Relaxed structures: Ga3AlAs4

In Ga3AlAs4, one As atom in 24 (site 6 of 8) was replaced by N or Te. All runs used one cell of 48 atoms, in which the atoms and the lattice relaxed.

N substituting for As (site 6 of 8) in Ga3AlAs4 (P3m1), 1 in 24, relaxed in r2SCAN:
{"group": "P31m", "cell": {"a": 6.864, "c": 26.072}, "sites": [["Al", "1a", 0, 0, 0.3582], ["Al", "1a", 0, 0, 0.6242], ["Al", "2b", "1/3", "2/3", 0.3744], ["Al", "2b", "1/3", "2/3", 0.6221], ["As", "1a", 0, 0, 0.031], ["As", "1a", 0, 0, 0.5303], ["As", "1a", 0, 0, 0.7818], ["As", "2b", "1/3", "2/3", 0.0366], ["As", "2b", "1/3", "2/3", 0.2813], ["As", "2b", "1/3", "2/3", 0.5272], ["As", "2b", "1/3", "2/3", 0.7814], ["As", "3c", 0, 0.665, 0.9082], ["As", "3c", 0, 0.6654, 0.6549], ["As", "3c", 0, 0.6776, 0.4012], ["As", "3c", 0, 0.6779, 0.1615], ["Ga", "1a", 0, 0, 0.1236], ["Ga", "1a", 0, 0, 0.8764], ["Ga", "2b", "1/3", "2/3", 0.1319], ["Ga", "2b", "1/3", "2/3", 0.8755], ["Ga", "3c", 0, 0.6626, 0.0025], ["Ga", "3c", 0, 0.6664, 0.7491], ["Ga", "3c", 0, 0.6724, 0.4955], ["Ga", "3c", 0, 0.7153, 0.256], ["N", "1a", 0, 0, 0.2833]]}

N substituting for As (site 6 of 8) in Ga3AlAs4 (P3m1), 1 in 24, relaxed in PBEsol:
{"group": "P31m", "cell": {"a": 6.857, "c": 26.045}, "sites": [["Al", "1a", 0, 0, 0.3578], ["Al", "1a", 0, 0, 0.6241], ["Al", "2b", "1/3", "2/3", 0.3738], ["Al", "2b", "1/3", "2/3", 0.6215], ["As", "1a", 0, 0, 0.0309], ["As", "1a", 0, 0, 0.5303], ["As", "1a", 0, 0, 0.7818], ["As", "2b", "1/3", "2/3", 0.0372], ["As", "2b", "1/3", "2/3", 0.2804], ["As", "2b", "1/3", "2/3", 0.5267], ["As", "2b", "1/3", "2/3", 0.7814], ["As", "3c", 0, 0.6648, 0.9083], ["As", "3c", 0, 0.665, 0.6549], ["As", "3c", 0, 0.6782, 0.401], ["As", "3c", 0, 0.6785, 0.162], ["Ga", "1a", 0, 0, 0.1236], ["Ga", "1a", 0, 0, 0.8765], ["Ga", "2b", "1/3", "2/3", 0.1328], ["Ga", "2b", "1/3", "2/3", 0.8754], ["Ga", "3c", 0, 0.6618, 0.0027], ["Ga", "3c", 0, 0.6665, 0.7489], ["Ga", "3c", 0, 0.6726, 0.495], ["Ga", "3c", 0, 0.7165, 0.2569], ["N", "1a", 0, 0, 0.2832]]}

Te substituting for As (site 6 of 8) in Ga3AlAs4 (P3m1), 1 in 24, relaxed in r2SCAN:
{"group": "P31m", "cell": {"a": 6.985, "c": 26.336}, "sites": [["Al", "1a", 0, 0, 0.3823], ["Al", "1a", 0, 0, 0.6267], ["Al", "2b", "1/3", "2/3", 0.3768], ["Al", "2b", "1/3", "2/3", 0.6271], ["As", "1a", 0, 0, 0.0309], ["As", "1a", 0, 0, 0.5323], ["As", "1a", 0, 0, 0.7814], ["As", "2b", "1/3", "2/3", 0.0294], ["As", "2b", "1/3", "2/3", 0.2826], ["As", "2b", "1/3", "2/3", 0.5329], ["As", "2b", "1/3", "2/3", 0.7816], ["As", "3c", 0, 0.6635, 0.1537], ["As", "3c", 0, 0.6639, 0.4077], ["As", "3c", 0, 0.6669, 0.6571], ["As", "3c", 0, 0.6671, 0.9057], ["Ga", "1a", 0, 0, 0.1248], ["Ga", "1a", 0, 0, 0.875], ["Ga", "2b", "1/3", "2/3", 0.1223], ["Ga", "2b", "1/3", "2/3", 0.8753], ["Ga", "3c", 0, 0.6346, 0.2457], ["Ga", "3c", 0, 0.6655, 0.5023], ["Ga", "3c", 0, 0.6667, 0.7512], ["Ga", "3c", 0, 0.6677, 0.999], ["Te", "1a", 0, 0, 0.28]]}

Te substituting for As (site 6 of 8) in Ga3AlAs4 (P3m1), 1 in 24, relaxed in PBEsol:
{"group": "P31m", "cell": {"a": 6.978, "c": 26.264}, "sites": [["Al", "1a", 0, 0, 0.3824], ["Al", "1a", 0, 0, 0.6269], ["Al", "2b", "1/3", "2/3", 0.3768], ["Al", "2b", "1/3", "2/3", 0.6273], ["As", "1a", 0, 0, 0.0307], ["As", "1a", 0, 0, 0.5322], ["As", "1a", 0, 0, 0.7814], ["As", "2b", "1/3", "2/3", 0.0291], ["As", "2b", "1/3", "2/3", 0.2825], ["As", "2b", "1/3", "2/3", 0.533], ["As", "2b", "1/3", "2/3", 0.7816], ["As", "3c", 0, 0.6637, 0.4078], ["As", "3c", 0, 0.6638, 0.1533], ["As", "3c", 0, 0.667, 0.6573], ["As", "3c", 0, 0.6672, 0.9055], ["Ga", "1a", 0, 0, 0.1246], ["Ga", "1a", 0, 0, 0.8751], ["Ga", "2b", "1/3", "2/3", 0.1221], ["Ga", "2b", "1/3", "2/3", 0.8754], ["Ga", "3c", 0, 0.6356, 0.2456], ["Ga", "3c", 0, 0.6654, 0.5024], ["Ga", "3c", 0, 0.6666, 0.7515], ["Ga", "3c", 0, 0.6678, 0.999], ["Te", "1a", 0, 0, 0.2799]]}
